Ho2MnO4 (Cmce)

The starting structure is that of La2CuO4 (Cmce), with La replaced by Ho, and Cu replaced by Mn.

VASP relaxed the atoms and the lattice in PBE+U, with PBE PAW potentials (O, Mn_pv, Ho_3), a 520 eV cutoff, Gaussian smearing of 0.05 eV, U = 3.9 eV on Mn d and 5×5×4 k-points along the computed cell's own vectors. r2SCAN was run once at that geometry, with no U, from the same starting spins. The spins are collinear and spin–orbit coupling is left out, so no moment has an orbital part. An atom's moment is the part within a sphere round it, so the atoms' moments needn't add up to the cell's. In a test, such moments on V to Ni lay typically 0.2 to 0.4 μB from measured ordered moments. In a test, a search of spin orders like the one below ended with antiparallel spins for three in four known antiferromagnets, and with parallel ones for seven in eight ferromagnets.

Computing times, on virtual CPUs of a shared Intel Xeon server
Method | k-points | Work | Runs | Total CPU time
PBE+U (VASP) | 5×5×4 | 1 cell of 14 atoms, relaxed | 7 | 2.7 h
r2SCAN (VASP) | 5×5×4 | 1 cell of 14 atoms, fixed geometry | 1 | 44 min
A total includes any relaxation, mostly from another method's geometry, and further runs for band edges, spin states, other properties or references, whose cells and meshes can differ.

A machine-learned potential finds that the relaxed structure, once disturbed, distorts and gains about 130 meV per atom or more. The 4f electrons of Ho are frozen in the core, as in Ho³⁺, so no computed moment includes theirs. By Hund's rules the free ion has 10 μB, from spin and orbit together, and a crystal's field can lower that. The PBE+U formation energy is against the pure elements, each relaxed by the same method but with no U on Mn. It includes the fitted corrections of Wang et al. (2021) that the Materials Project uses: −0.687 eV for each O and −1.668 eV for each Mn. In a test on known compounds, such values lay typically 0.05 eV per atom from measured enthalpies, and over 0.18 in one case of ten. It doesn't show whether the crystal is stable against other compounds.

Net spin moment of the 14-atom cell, without the 4f electrons of Ho: PBE+U gives 0.00 μB, r2SCAN gives 0.00 μB
Formation energy: PBE+U gives −3.232 eV/atom
Volume: PBE+U gives 13.68 Å³ per atom

In PBE+U the state given has antiparallel spins that cancel, and a gap at the computed k-points. Its spins started with sizes of 5 μB on Mn. The crystal was first relaxed from a start with parallel spins, and two other patterns of signs were then tried at that geometry. The lower lay 34 meV per atom of Mn below the first state, so it was relaxed in its turn and is the one given. The first had parallel spins, with a net moment of 10.00 μB for this cell. An order that wasn't tried may lie lower. The relaxation kept the symmetry of the atoms and their starting spins. Any distortions of under 0.02 Å were then averaged out.

The crystal is orthorhombic (Cmce). Its 14-atom cell in POSCAR format:
Ho2MnO4
1.0
2.8227 -5.9533 0
2.8227 5.9533 0
0 0 5.7
O Mn Ho
8 2 4
Direct
0.3055 0.1945 0.75
0.8159 0.1841 0.871
0.6841 0.3159 0.371
0.1945 0.3055 0.25
0.8055 0.6945 0.75
0.3159 0.6841 0.629
0.1841 0.8159 0.129
0.6945 0.8055 0.25
0 0 0
0.5 0.5 0.5
0.3515 0.6485 0.0106
0.6485 0.3515 0.9894
0.8515 0.1485 0.4894
0.1485 0.8515 0.5106

Spin moments in μB, without the 4f electrons of Ho, in the same order of atoms:
PBE+U: 0.00 0.02 −0.02 0.00 0.00 −0.02 0.02 0.00 4.54 −4.54 0.01 0.01 −0.01 −0.01
r2SCAN: 0.00 0.03 −0.03 0.00 0.00 −0.03 0.03 0.00 4.43 −4.43 0.02 0.02 −0.02 −0.02